Relaxed structures: La5Pd2Al

In La5Pd2Al, one Al atom in 4 was replaced by Zn or Pb. All runs used one cell of 32 atoms, in which the atoms and the lattice relaxed.

La5Pd2Al (Fmmm), relaxed in r2SCAN:
{"group": "Fmmm", "cell": {"a": 11.604, "b": 11.61, "c": 13.781}, "sites": [["Al", "8f", 0.25, 0.25, 0.25], ["La", "8e", 0.25, 0.25, 0], ["La", "16m", 0, 0.1616, 0.3561], ["La", "16n", 0.1619, 0, 0.1438], ["Pd", "8g", 0.1295, 0, 0.5], ["Pd", "8h", 0, 0.1293, 0]]}

La5Pd2Al (Fmmm), relaxed in PBEsol:
{"group": "Fmmm", "cell": {"a": 11.405, "b": 11.406, "c": 13.485}, "sites": [["Al", "8f", 0.25, 0.25, 0.25], ["La", "8e", 0.25, 0.25, 0], ["La", "16m", 0, 0.1627, 0.3549], ["La", "16n", 0.1629, 0, 0.1449], ["Pd", "8g", 0.1275, 0, 0.5], ["Pd", "8h", 0, 0.1274, 0]]}

La5Pd2Al (Fmmm), relaxed in HSE06:
{"group": "Fmmm", "cell": {"a": 11.617, "b": 11.62, "c": 13.873}, "sites": [["Al", "8f", 0.25, 0.25, 0.25], ["La", "8e", 0.25, 0.25, 0], ["La", "16m", 0, 0.161, 0.3563], ["La", "16n", 0.1613, 0, 0.1436], ["Pd", "8g", 0.1292, 0, 0.5], ["Pd", "8h", 0, 0.1292, 0]]}

La5Pd2Al (Fmmm), relaxed in HSE12s:
{"group": "Fmmm", "cell": {"a": 11.644, "b": 11.645, "c": 13.931}, "sites": [["Al", "8f", 0.25, 0.25, 0.25], ["La", "8e", 0.25, 0.25, 0], ["La", "16m", 0, 0.1613, 0.1436], ["La", "16n", 0.1611, 0, 0.3564], ["Pd", "8g", 0.1288, 0, 0], ["Pd", "8h", 0, 0.1287, 0.5]]}

Zn substituting for Al in La5Pd2Al (Fmmm), 1 in 4, relaxed in r2SCAN:
{"group": "C222", "cell": {"a": 11.613, "b": 13.7, "c": 11.609}, "sites": [["Al", "2b", 0, 0.5, 0], ["Al", "2c", 0, 0.5, 0.5], ["Al", "2d", 0, 0, 0.5], ["La", "4g", 0, 0.2483, 0], ["La", "4h", 0, 0.2496, 0.5], ["La", "8l", 0.0882, 0.1053, 0.2502], ["La", "8l", 0.0886, 0.3938, 0.2499], ["La", "8l", 0.2499, 0.3942, 0.9125], ["La", "8l", 0.2499, 0.106, 0.5889], ["Pd", "4k", 0.25, 0.25, 0.1213], ["Pd", "4k", 0.25, 0.25, 0.3801], ["Pd", "8l", 0.1206, 0.2497, 0.7513], ["Zn", "2a", 0, 0, 0]]}

Zn substituting for Al in La5Pd2Al (Fmmm), 1 in 4, relaxed in PBEsol:
{"group": "C222", "cell": {"a": 11.409, "b": 13.399, "c": 11.41}, "sites": [["Al", "2b", 0, 0.5, 0], ["Al", "2c", 0, 0.5, 0.5], ["Al", "2d", 0, 0, 0.5], ["La", "4g", 0, 0.2476, 0], ["La", "4h", 0, 0.2499, 0.5], ["La", "8l", 0.0871, 0.1041, 0.2498], ["La", "8l", 0.0873, 0.3949, 0.2497], ["La", "8l", 0.2498, 0.1048, 0.5877], ["La", "8l", 0.2498, 0.1044, 0.9134], ["Pd", "4k", 0.25, 0.25, 0.1234], ["Pd", "4k", 0.25, 0.25, 0.3777], ["Pd", "8l", 0.1229, 0.2497, 0.7511], ["Zn", "2a", 0, 0, 0]]}

Zn substituting for Al in La5Pd2Al (Fmmm), 1 in 4, relaxed in HSE06:
{"group": "C222", "cell": {"a": 11.636, "b": 13.797, "c": 11.639}, "sites": [["Al", "2b", 0, 0.5, 0], ["Al", "2c", 0, 0.5, 0.5], ["Al", "2d", 0, 0, 0.5], ["La", "4g", 0, 0.2516, 0], ["La", "4h", 0, 0.2495, 0.5], ["La", "8l", 0.0886, 0.1063, 0.2512], ["La", "8l", 0.0895, 0.3936, 0.2504], ["La", "8l", 0.2494, 0.3936, 0.912], ["La", "8l", 0.25, 0.1064, 0.5897], ["Pd", "4k", 0.25, 0.25, 0.1223], ["Pd", "4k", 0.25, 0.25, 0.3797], ["Pd", "8l", 0.1211, 0.2499, 0.7515], ["Zn", "2a", 0, 0, 0]]}

Zn substituting for Al in La5Pd2Al (Fmmm), 1 in 4, relaxed in HSE12s:
{"group": "C222", "cell": {"a": 11.663, "b": 13.858, "c": 11.669}, "sites": [["Al", "2b", 0, 0.5, 0], ["Al", "2c", 0, 0.5, 0.5], ["Al", "2d", 0, 0, 0.5], ["La", "4g", 0, 0.2537, 0], ["La", "4h", 0, 0.2497, 0.5], ["La", "8l", 0.0885, 0.1066, 0.2513], ["La", "8l", 0.0896, 0.3936, 0.2507], ["La", "8l", 0.2495, 0.3934, 0.9119], ["La", "8l", 0.25, 0.3935, 0.5897], ["Pd", "4k", 0.25, 0.25, 0.1227], ["Pd", "4k", 0.25, 0.25, 0.3792], ["Pd", "8l", 0.1215, 0.2501, 0.7514], ["Zn", "2a", 0, 0, 0]]}

Pb substituting for Al in La5Pd2Al (Fmmm), 1 in 4, relaxed in r2SCAN:
{"group": "C222", "cell": {"a": 11.637, "b": 13.864, "c": 11.638}, "sites": [["Al", "2b", 0, 0.5, 0], ["Al", "2c", 0, 0.5, 0.5], ["Al", "2d", 0, 0, 0.5], ["La", "4g", 0, 0.2589, 0], ["La", "4h", 0, 0.2524, 0.5], ["La", "8l", 0.0892, 0.3945, 0.2507], ["La", "8l", 0.0897, 0.1091, 0.2523], ["La", "8l", 0.2489, 0.3917, 0.909], ["La", "8l", 0.2493, 0.1063, 0.5875], ["Pb", "2a", 0, 0, 0], ["Pd", "4k", 0.25, 0.25, 0.1184], ["Pd", "4k", 0.25, 0.25, 0.3795], ["Pd", "8l", 0.1197, 0.2501, 0.7491]]}

Pb substituting for Al in La5Pd2Al (Fmmm), 1 in 4, relaxed in PBEsol:
{"group": "C222", "cell": {"a": 11.424, "b": 13.599, "c": 11.437}, "sites": [["Al", "2b", 0, 0.5, 0], ["Al", "2c", 0, 0.5, 0.5], ["Al", "2d", 0, 0, 0.5], ["La", "4g", 0, 0.2571, 0], ["La", "4h", 0, 0.2524, 0.5], ["La", "8l", 0.0879, 0.3955, 0.2505], ["La", "8l", 0.0884, 0.1079, 0.2526], ["La", "8l", 0.2482, 0.3926, 0.9096], ["La", "8l", 0.2495, 0.1051, 0.5861], ["Pb", "2a", 0, 0, 0], ["Pd", "4k", 0.25, 0.25, 0.1206], ["Pd", "4k", 0.25, 0.25, 0.3772], ["Pd", "8l", 0.1219, 0.2499, 0.7485]]}

Pb substituting for Al in La5Pd2Al (Fmmm), 1 in 4, relaxed in HSE06:
{"group": "C222", "cell": {"a": 11.642, "b": 13.934, "c": 11.654}, "sites": [["Al", "2b", 0, 0.5, 0], ["Al", "2c", 0, 0.5, 0.5], ["Al", "2d", 0, 0, 0.5], ["La", "4g", 0, 0.2581, 0], ["La", "4h", 0, 0.2526, 0.5], ["La", "8l", 0.0895, 0.3942, 0.2506], ["La", "8l", 0.0903, 0.1087, 0.252], ["La", "8l", 0.2492, 0.392, 0.9084], ["La", "8l", 0.2492, 0.1062, 0.588], ["Pb", "2a", 0, 0, 0], ["Pd", "4k", 0.25, 0.25, 0.1191], ["Pd", "4k", 0.25, 0.25, 0.3781], ["Pd", "8l", 0.1205, 0.2502, 0.749]]}

Pb substituting for Al in La5Pd2Al (Fmmm), 1 in 4, relaxed in HSE12s:
{"group": "C222", "cell": {"a": 11.662, "b": 14.0, "c": 11.675}, "sites": [["Al", "2b", 0, 0.5, 0], ["Al", "2c", 0, 0.5, 0.5], ["Al", "2d", 0, 0, 0.5], ["La", "4g", 0, 0.2592, 0], ["La", "4h", 0, 0.2535, 0.5], ["La", "8l", 0.0897, 0.3942, 0.2506], ["La", "8l", 0.0899, 0.1088, 0.252], ["La", "8l", 0.2489, 0.1062, 0.588], ["La", "8l", 0.2495, 0.392, 0.9084], ["Pb", "2a", 0, 0, 0], ["Pd", "4k", 0.25, 0.25, 0.1196], ["Pd", "4k", 0.25, 0.25, 0.3778], ["Pd", "8l", 0.1209, 0.2504, 0.7489]]}
